Trigonal CaSb2HfO6 from first principles

This crystal was built from CaBi2TiO6 (R3) by replacing Bi by Sb, then replacing Ti by Hf.

Structure relaxed by PBEsol in our DFT code. Also run on that structure: the hybrid HSE06 (VASP) and the hybrid HSEsol (our DFT code). Relaxed separately: the machine-learned potential MACE-MPA-0.

Computing times, on virtual CPUs of a shared AMD EPYC server
Method | k-points | One run
PBEsol (our DFT code) | 6×6×6 | 54 s on 1 CPU
r2SCAN (our DFT code) | 6×6×6 | 48 s on 1 CPU
TM (VASP) | 6×6×6 | not given
HSEsol (our DFT code) | 3×3×3 | 56 s on 1 CPU
HSE06 (VASP) | 3×3×3 | not given
HSE06+BSE (VASP) | 6×6×6 | not given
MACE-MPA-0 | n/a | under 1 s on 1 CPU
One run is the wall time to compute the 10-atom cell from scratch, at fixed geometry with those k-points, plus any analysis of its bands, orbitals and charges, which differs between methods. The time of a method with +BSE in its name includes its semilocal bands and screening, but not the run whose gap it borrows.

Spin-orbit coupling is left out of the properties listed below, though the crystal holds Sb. HSEsol is HSE06's screened hybrid on PBEsol in place of PBE.

Trigonal, R3 (No. 146, hexagonal axes), with a = 5.970 Å, c = 15.373 Å
O 9b (0.0534, 0.5958, 0.2753), 9b (0.1168, 0.3097, 0.1192)
Ca 3a (0, 0, 0.9989)
Hf 3a (0, 0, 0.5055)
Sb 3a (0, 0, 0.2005), 3a (0, 0, 0.6955)

Ca has 6 O at 2.22 to 2.46 Å; Hf has 6 O at 2.03 to 2.19 Å; Sb has 3 O at 2.01 to 2.04 Å.

At 0 K, PBEsol finds no imaginary vibration at the zone centre. r2SCAN in our DFT code relaxes the crystal into a higher symmetry, or very nearly so.

Property | Method and value
Band gap (eV) | PBEsol gives 3.25, HSE06 gives 4.46, HSEsol gives 4.38
Formation energy (eV/atom) | PBEsol gives −2.298, MACE-MPA-0 gives −2.459
Volume per atom (Å³) | PBEsol gives 15.82, MACE-MPA-0 gives 16.91
Mean static permittivity | PBEsol gives 10.7
Bulk modulus (GPa) | PBEsol gives 34, MACE-MPA-0 gives 48
Harmonic-mean electron mass (m_e) | PBEsol gives 0.748
Long-wavelength refractive index | PBEsol gives 2.11
Shear modulus (GPa) | PBEsol gives 24, MACE-MPA-0 gives 24
Debye temperature from elasticity (K) | PBEsol gives 267, MACE-MPA-0 gives 272
Highest TO phonon at Γ (cm⁻¹) | PBEsol gives 694, MACE-MPA-0 gives 665

In PBEsol the gap is indirect; the valence edge is mainly O p. Excitons were added by the Bethe-Salpeter equation (HSE06+BSE, in VASP), on PBEsol bands moved rigidly to the gap of HSE06. In tests, such excitons' binding energies lay up to 35% above those of published calculations. The ions are held still. In a polar crystal their screening weakens the real binding, at times severalfold if it is well under 1 eV. The equation's k-mesh and limited bands can put its refractive index 5% off, or 10% near the absorption edge. HSE06's gap is often 1 to 3 eV too narrow in a wide-gap crystal, and about 1 eV in a thin film, which puts the excitons too low by as much, and an index up to 15% too high. In HSE06+BSE, the lowest direct exciton's binding energy is 0.53 eV, the lowest bright exciton's energy is 4.08 eV and the mean refractive index at 589 nm is 2.24. The binding energy counts from the smallest direct gap, and that exciton is bright.